Relaxed structures: Zn2V3O8

One point defect at a time was put into Zn2V3O8: O vacancy (site 1 of 3); V-on-Zn antisite. The perfect cell has 26 atoms. Its lattice was held, and the atoms relaxed.

A neutral O vacancy (site 1 of 3) in Zn2V3O8 (C2/m), 26-atom cell, spin-polarized, relaxed in r2SCAN (doubtful: the cells may be in different spin or electronic states, so their differences needn't come from the stated change):
25
Lattice="0 -5.6972 0 -5.1953 2.8486 -0.022 3.3274 0 -9.3101" pbc="T T T"
V -1.795 -2.849 -9.24
Zn -0.064 0 -8.585
O 1.643 -2.849 -8.139
O -1.235 -1.504 -8.122
O 1.797 0 -8.093
O -1.235 1.504 -8.122
V 2.403 -4.05 -6.947
V 2.403 -1.647 -6.947
O -1.801 0 -5.945
O 1.087 -4.358 -5.836
O 1.087 -1.34 -5.836
Zn -0.433 -2.849 -5.519
V -3.411 -2.849 -4.542
Zn -1.715 0 -3.955
O 0.05 -2.849 -3.522
O 0.154 0 -3.492
O -2.831 -1.512 -3.431
O -2.831 1.512 -3.431
V 0.764 -4.063 -2.316
V 0.764 -1.634 -2.316
O -3.504 0 -1.276
O -0.62 -4.345 -1.232
O -3.667 -2.849 -1.203
O -0.62 -1.352 -1.232
Zn -1.813 -2.849 -0.808

A neutral O vacancy (site 1 of 3) in Zn2V3O8 (C2/m), 26-atom cell, spin-polarized, relaxed in PBEsol:
25
Lattice="0 -5.6653 0 -5.2038 2.8326 -0.0473 3.2869 0 -9.2176" pbc="T T T"
Zn -0.119 0 -8.486
O 1.582 -2.833 -8.013
O -1.274 -1.525 -8.034
O 1.76 0 -8.041
O -1.274 1.525 -8.034
V 2.441 -4.045 -6.904
V 2.441 -1.62 -6.904
O -1.845 0 -5.873
O 1.043 -4.317 -5.77
O 1.043 -1.348 -5.77
Zn -0.509 -2.833 -5.482
V -3.524 -2.833 -4.648
Zn -1.714 0 -3.918
O -0.02 -2.833 -3.444
O -2.854 -1.502 -3.421
O 0.134 0 -3.441
O -2.854 1.502 -3.421
V -4.354 -1.213 -2.4
V -4.354 1.213 -2.4
O -0.624 -4.331 -1.186
O -3.669 -2.833 -1.202
O -0.624 -1.334 -1.186
O -3.568 0 -1.238
Zn -1.8 -2.833 -0.775
V -5.196 -2.833 -0.066

A neutral O vacancy (site 1 of 3) in Zn2V3O8 (C2/m), 26-atom cell, spin-polarized, relaxed in r2SCAN+D3(BJ)-ATM (doubtful: the cells may be in different spin or electronic states, so their differences needn't come from the stated change):
25
Lattice="0 -5.6859 0 -5.1835 2.8429 -0.0133 3.3353 0 -9.2883" pbc="T T T"
V -1.774 -2.843 -9.209
Zn -0.05 0 -8.556
O 1.652 -2.843 -8.121
O -1.213 -1.502 -8.09
O 1.809 0 -8.071
O -1.213 1.502 -8.09
V 2.408 -4.044 -6.927
V 2.408 -1.642 -6.927
O -1.782 0 -5.919
O 1.086 -4.347 -5.822
O 1.086 -1.339 -5.822
Zn -0.432 -2.843 -5.515
V -3.392 -2.843 -4.525
Zn -1.704 0 -3.934
O 0.054 -2.843 -3.521
O 0.162 0 -3.484
O -2.813 -1.511 -3.413
O -2.813 1.511 -3.413
V 0.764 -4.056 -2.312
V 0.764 -1.63 -2.312
O -3.49 0 -1.265
O -0.621 -4.338 -1.23
O -3.659 -2.843 -1.192
O -0.621 -1.348 -1.23
Zn -1.807 -2.843 -0.808

A neutral V-on-Zn antisite in Zn2V3O8 (C2/m), 26-atom cell, spin-polarized, relaxed in r2SCAN:
26
Lattice="0 -5.6972 0 -5.1953 2.8486 -0.022 3.3274 0 -9.3101" pbc="T T T"
V -1.843 -2.849 -9.304
Zn -0.062 0 -8.633
O -1.205 -1.486 -8.193
O -1.205 1.486 -8.193
O 1.648 -2.849 -8.062
O 1.784 0 -8.06
V -2.685 -1.29 -7.024
V -2.685 1.29 -7.024
O -1.879 0 -5.932
O 0.923 -4.279 -5.803
O -1.88 -2.849 -5.814
O 0.923 -1.419 -5.803
V -0.043 -2.849 -5.353
V -3.435 -2.849 -4.569
Zn -1.73 0 -3.947
O 0.028 -2.849 -3.548
O -2.867 -1.491 -3.527
O -2.867 1.491 -3.527
O 0.141 0 -3.444
V 0.776 -4.165 -2.285
V 0.776 -1.532 -2.285
O -3.56 0 -1.317
O -0.706 -4.36 -1.208
O -3.663 -2.849 -1.22
O -0.706 -1.337 -1.208
Zn -1.795 -2.849 -0.713

A neutral V-on-Zn antisite in Zn2V3O8 (C2/m), 26-atom cell, spin-polarized, relaxed in PBEsol (doubtful):
26
Lattice="0 -5.6653 0 -5.2038 2.8326 -0.0473 3.2869 0 -9.2176" pbc="T T T"
Zn -0.055 0 -8.533
O -1.245 -1.476 -8.082
O -1.245 1.476 -8.082
O 1.609 -2.833 -8.008
O 1.761 0 -7.968
V -2.652 -1.215 -7.004
V -2.652 1.215 -7.004
O 0.887 -4.259 -5.775
O -1.898 -2.833 -5.793
O 0.887 -1.407 -5.775
O -1.931 0 -5.81
V -0.081 -2.833 -5.325
V -3.534 -2.833 -4.64
Zn -1.737 0 -3.837
O -0.02 -2.833 -3.54
O -2.931 -1.483 -3.478
O -2.931 1.483 -3.478
O 0.123 0 -3.418
V 0.809 -4.065 -2.289
V 0.809 -1.6 -2.289
O -3.525 0 -1.251
O -0.703 -4.317 -1.223
O -3.696 -2.833 -1.223
O -0.703 -1.349 -1.223
Zn -1.853 -2.833 -0.744
V -0.055 0 -0.042

A neutral V-on-Zn antisite in Zn2V3O8 (C2/m), 26-atom cell, spin-polarized, relaxed in r2SCAN+D3(BJ)-ATM:
26
Lattice="0 -5.6859 0 -5.1835 2.8429 -0.0133 3.3353 0 -9.2883" pbc="T T T"
V -1.82 -2.843 -9.273
Zn -0.047 0 -8.601
O -1.187 -1.483 -8.164
O -1.187 1.483 -8.164
O 1.645 -2.843 -8.045
O 1.795 0 -8.044
V -2.671 -1.287 -6.997
V -2.671 1.287 -6.997
O -1.86 0 -5.907
O 0.929 -4.276 -5.79
O -1.872 -2.843 -5.79
O 0.929 -1.41 -5.79
V -0.035 -2.843 -5.345
V -3.417 -2.843 -4.546
Zn -1.716 0 -3.929
O 0.032 -2.843 -3.54
O -2.85 -1.489 -3.506
O -2.85 1.489 -3.506
O 0.151 0 -3.437
V 0.777 -4.155 -2.278
V 0.777 -1.531 -2.278
O -3.543 0 -1.304
O -0.706 -4.353 -1.212
O -3.652 -2.843 -1.21
O -0.706 -1.333 -1.212
Zn -1.789 -2.843 -0.712
